Relaxed structures: W3Mo2Si10

Shear strain was applied to W3Mo2Si10 between [100] and [001]. The strain is the decrease of the right angle between them, in hundredths of a radian. Indices refer to the conventional cell of the ordered crystal (Fmmm). On the tetragonal axes of the simpler crystal in which Mo and W aren't told apart, [001] is of the type <110> and [100] is of the type <110>. Only the atoms relaxed in the strained cells.

W3Mo2Si10 (Fmmm), +1.2% shear strain between [100] and [001], relaxed in r2SCAN (VASP):
{"group": "C2/m", "cell": {"a": 4.54, "b": 7.81, "c": 11.545, "beta": 100.65}, "sites": [["Mo", "4i", 0.2001, 0, 0.4003], ["Si", "4g", 0, 0.3348, 0], ["Si", "8j", 0.1001, 0.165, 0.2005], ["Si", "8j", 0.2001, 0.3353, 0.4004], ["W", "2a", 0, 0, 0], ["W", "4i", 0.1, 0.5, 0.2003]]}

W3Mo2Si10 (Fmmm), +1.2% shear strain between [100] and [001], relaxed in PBEsol (VASP):
{"group": "C2/m", "cell": {"a": 4.526, "b": 7.82, "c": 11.51, "beta": 100.65}, "sites": [["Mo", "4i", 0.2001, 0, 0.4004], ["Si", "4g", 0, 0.3345, 0], ["Si", "8j", 0.1002, 0.1653, 0.2006], ["Si", "8j", 0.2001, 0.335, 0.4005], ["W", "2a", 0, 0, 0], ["W", "4i", 0.1, 0.5, 0.2004]]}

W3Mo2Si10 (Fmmm), +2.4% shear strain between [100] and [001], relaxed in r2SCAN (VASP):
{"group": "C2/m", "cell": {"a": 4.541, "b": 7.81, "c": 11.519, "beta": 99.99}, "sites": [["Mo", "4i", 0.2, 0, 0.4003], ["Si", "4g", 0, 0.3348, 0], ["Si", "8j", 0.0999, 0.165, 0.2005], ["Si", "8j", 0.2, 0.3353, 0.4004], ["W", "2a", 0, 0, 0], ["W", "4i", 0.0999, 0.5, 0.2003]]}

W3Mo2Si10 (Fmmm), +2.4% shear strain between [100] and [001], relaxed in PBEsol (VASP):
{"group": "C2/m", "cell": {"a": 4.526, "b": 7.82, "c": 11.484, "beta": 99.99}, "sites": [["Mo", "4i", 0.2001, 0, 0.4004], ["Si", "4g", 0, 0.3345, 0], ["Si", "8j", 0.1, 0.1653, 0.2006], ["Si", "8j", 0.2, 0.335, 0.4005], ["W", "2a", 0, 0, 0], ["W", "4i", 0.0999, 0.5, 0.2003]]}

W3Mo2Si10 (Fmmm), +3.6% shear strain between [100] and [001], relaxed in r2SCAN (VASP):
{"group": "C2/m", "cell": {"a": 4.541, "b": 7.81, "c": 11.493, "beta": 99.32}, "sites": [["Mo", "4i", 0.2, 0, 0.4003], ["Si", "4g", 0, 0.3348, 0], ["Si", "8j", 0.0997, 0.165, 0.2005], ["Si", "8j", 0.1998, 0.3353, 0.4004], ["W", "2a", 0, 0, 0], ["W", "4i", 0.0997, 0.5, 0.2003]]}

W3Mo2Si10 (Fmmm), +3.6% shear strain between [100] and [001], relaxed in PBEsol (VASP):
{"group": "C2/m", "cell": {"a": 4.526, "b": 7.82, "c": 11.458, "beta": 99.32}, "sites": [["Mo", "4i", 0.2, 0, 0.4004], ["Si", "4g", 0, 0.3345, 0], ["Si", "8j", 0.0998, 0.1653, 0.2006], ["Si", "8j", 0.1999, 0.335, 0.4005], ["W", "2a", 0, 0, 0], ["W", "4i", 0.0998, 0.5, 0.2003]]}
